Relaxed structures: YVB4

In YVB4, every V atom was replaced by Mo, Ta or W. Each began in the structure of YVB4, and the atoms and the lattice relaxed within its symmetry.

YVB4 (P6/mmm), relaxed in SCAN (VASP):
{"group": "P6/mmm", "cell": {"a": 3.078, "c": 7.016}, "sites": [["B", "4h", "1/3", "2/3", 0.2857], ["V", "1b", 0, 0, 0.5], ["Y", "1a", 0, 0, 0]]}

YVB4 (P6/mmm), relaxed in MS1 (VASP):
{"group": "P6/mmm", "cell": {"a": 3.081, "c": 7.046}, "sites": [["B", "4h", "1/3", "2/3", 0.2849], ["V", "1b", 0, 0, 0.5], ["Y", "1a", 0, 0, 0]]}

YMoB4 (P6/mmm), relaxed in PBEsol (our DFT code):
{"group": "P6/mmm", "cell": {"a": 3.113, "c": 7.064}, "sites": [["B", "4h", "1/3", "2/3", 0.2745], ["Mo", "1b", 0, 0, 0.5], ["Y", "1a", 0, 0, 0]]}

YMoB4 (P6/mmm), relaxed in LDA (GPAW):
{"group": "P6/mmm", "cell": {"a": 3.087, "c": 7.017}, "sites": [["B", "4h", "1/3", "2/3", 0.2744], ["Mo", "1b", 0, 0, 0.5], ["Y", "1a", 0, 0, 0]]}

YMoB4 (P6/mmm), relaxed in SCAN (VASP):
{"group": "P6/mmm", "cell": {"a": 3.121, "c": 7.135}, "sites": [["B", "4h", "1/3", "2/3", 0.2744], ["Mo", "1b", 0, 0, 0.5], ["Y", "1a", 0, 0, 0]]}

YMoB4 (P6/mmm), relaxed in MS1 (VASP):
{"group": "P6/mmm", "cell": {"a": 3.117, "c": 7.166}, "sites": [["B", "4h", "1/3", "2/3", 0.2737], ["Mo", "1b", 0, 0, 0.5], ["Y", "1a", 0, 0, 0]]}

YTaB4 (P6/mmm), relaxed in PBEsol (our DFT code):
{"group": "P6/mmm", "cell": {"a": 3.128, "c": 7.184}, "sites": [["B", "4h", "1/3", "2/3", 0.2721], ["Ta", "1b", 0, 0, 0.5], ["Y", "1a", 0, 0, 0]]}

YTaB4 (P6/mmm), relaxed in LDA (GPAW):
{"group": "P6/mmm", "cell": {"a": 3.102, "c": 7.135}, "sites": [["B", "4h", "1/3", "2/3", 0.272], ["Ta", "1b", 0, 0, 0.5], ["Y", "1a", 0, 0, 0]]}

YTaB4 (P6/mmm), relaxed in SCAN (VASP):
{"group": "P6/mmm", "cell": {"a": 3.13, "c": 7.251}, "sites": [["B", "4h", "1/3", "2/3", 0.2727], ["Ta", "1b", 0, 0, 0.5], ["Y", "1a", 0, 0, 0]]}

YTaB4 (P6/mmm), relaxed in MS1 (VASP):
{"group": "P6/mmm", "cell": {"a": 3.126, "c": 7.287}, "sites": [["B", "4h", "1/3", "2/3", 0.272], ["Ta", "1b", 0, 0, 0.5], ["Y", "1a", 0, 0, 0]]}

YWB4 (P6/mmm), relaxed in PBEsol (our DFT code):
{"group": "P6/mmm", "cell": {"a": 3.11, "c": 7.072}, "sites": [["B", "4h", "1/3", "2/3", 0.2742], ["W", "1b", 0, 0, 0.5], ["Y", "1a", 0, 0, 0]]}

YWB4 (P6/mmm), relaxed in LDA (GPAW):
{"group": "P6/mmm", "cell": {"a": 3.083, "c": 7.025}, "sites": [["B", "4h", "1/3", "2/3", 0.2742], ["W", "1b", 0, 0, 0.5], ["Y", "1a", 0, 0, 0]]}

YWB4 (P6/mmm), relaxed in SCAN (VASP):
{"group": "P6/mmm", "cell": {"a": 3.112, "c": 7.13}, "sites": [["B", "4h", "1/3", "2/3", 0.2749], ["W", "1b", 0, 0, 0.5], ["Y", "1a", 0, 0, 0]]}

YWB4 (P6/mmm), relaxed in MS1 (VASP):
{"group": "P6/mmm", "cell": {"a": 3.109, "c": 7.166}, "sites": [["B", "4h", "1/3", "2/3", 0.2738], ["W", "1b", 0, 0, 0.5], ["Y", "1a", 0, 0, 0]]}

YTaB4 (P6/mmm), held on the lattice of YVB4, relaxed in r2SCAN (our DFT code):
{"group": "P6/mmm", "cell": {"a": 3.086, "c": 7.023}, "sites": [["B", "4h", "1/3", "2/3", 0.2709], ["Ta", "1b", 0, 0, 0.5], ["Y", "1a", 0, 0, 0]]}

YTaB4 (P6/mmm), held on the lattice of YVB4, relaxed in PBEsol (our DFT code):
{"group": "P6/mmm", "cell": {"a": 3.074, "c": 6.942}, "sites": [["B", "4h", "1/3", "2/3", 0.2701], ["Ta", "1b", 0, 0, 0.5], ["Y", "1a", 0, 0, 0]]}

YTaB4 (P6/mmm), held on the lattice of YVB4, relaxed in LDA (GPAW):
{"group": "P6/mmm", "cell": {"a": 3.047, "c": 6.895}, "sites": [["B", "4h", "1/3", "2/3", 0.27], ["Ta", "1b", 0, 0, 0.5], ["Y", "1a", 0, 0, 0]]}

YTaB4 (P6/mmm), held on the lattice of YVB4, relaxed in SCAN (VASP):
{"group": "P6/mmm", "cell": {"a": 3.078, "c": 7.016}, "sites": [["B", "4h", "1/3", "2/3", 0.2708], ["Ta", "1b", 0, 0, 0.5], ["Y", "1a", 0, 0, 0]]}

YTaB4 (P6/mmm), held on the lattice of YVB4, relaxed in MS1 (VASP):
{"group": "P6/mmm", "cell": {"a": 3.081, "c": 7.046}, "sites": [["B", "4h", "1/3", "2/3", 0.2702], ["Ta", "1b", 0, 0, 0.5], ["Y", "1a", 0, 0, 0]]}
